NbAg4 (C2/m)

This crystal was derived from VAu4 (I4/m) by replacing Au by Ag, then replacing V by Nb.

Method
We optimised the atoms and lattice with plane-wave PBEsol in our DFT code, keeping the symmetry. We then ran the hybrid HSE06 (our DFT code) and r2SCAN (Quantum ESPRESSO) on the result. For comparison we relaxed it with the machine-learned potential PET-OMat-S.

Computing times, on virtual CPUs of a shared AMD EPYC server
Method | k-points | One run
PBEsol (our DFT code) | 8×8×3 | 63 s on 1 CPU
r2SCAN (Quantum ESPRESSO) | 8×8×3 | not given
r2SCAN-L (VASP) | 8×8×3 | not given
HSE06 (our DFT code) | 8×8×3 | 62 s on 8 CPUs
PET-OMat-S | n/a | under 1 s on 1 CPU
One run is the wall time to compute the 10-atom cell from scratch, at fixed geometry with those k-points, plus any analysis of its bands, orbitals and charges, which differs between methods.

To within 0.02 Å, the relaxed crystal has the higher symmetry I4/m. In a test of crystals so near a higher symmetry, about one in twenty had stopped over 1 meV per atom short of its minimum. HSE06 tends to make a metal's bands too wide and its moments too large, so a GGA is often nearer to measurement. The density of states is a broadened average over interpolated bands, and can be 20% or more from the value at the Fermi level itself.

Properties
Property | Method and value
Formation energy (eV/atom) | PBEsol gives 0.274, PET-OMat-S gives 0.285
Volume per atom (Å³) | PBEsol gives 16.74, PET-OMat-S gives 17.80
Bulk modulus (GPa) | PBEsol gives 143, PET-OMat-S gives 111
Density of states within 0.4 eV of E_F (states/eV per atom) | PBEsol gives 0.81, HSE06 gives 0.60, r2SCAN gives 0.74
Shear modulus (GPa) | PBEsol gives 37, PET-OMat-S gives 27
Debye temperature from elasticity (K) | PBEsol gives 249, PET-OMat-S gives 215

It has no band gap in PBEsol, and the states at the Fermi level are mainly Nb d. It has none in HSE06 either.

Stability
At 0 K, PBEsol finds no imaginary vibration at the zone centre. In PBEsol it is unstable against its elements.

Structure
The crystal is monoclinic, C2/m (No. 12), with a = 8.958 Å, b = 4.167 Å, c = 6.332 Å, β = 134.9°. Its sites are Nb 2a (0, 0, 0); Ag 4i (0.399, 0, 0.197), 4i (0.202, 0, 0.601).